Relaxed structures: GeSn5N8

In GeSn5N8, every Ge atom was replaced by Ti, Zr or Hf. Each began in the structure of GeSn5N8, and the atoms and the lattice relaxed within its symmetry.

HfSn5N8 (F-43m), held on the lattice of GeSn5N8, relaxed in PBEsol (VASP):
{"group": "F-43m", "cell": {"a": 8.916}, "sites": [["Hf", "4a", 0, 0, 0], ["N", "16e", 0.1164, 0.1164, 0.3836], ["N", "16e", 0.1321, 0.1321, 0.8679], ["Sn", "4c", 0.25, 0.25, 0.25], ["Sn", "16e", 0.1256, 0.1256, 0.6256]]}
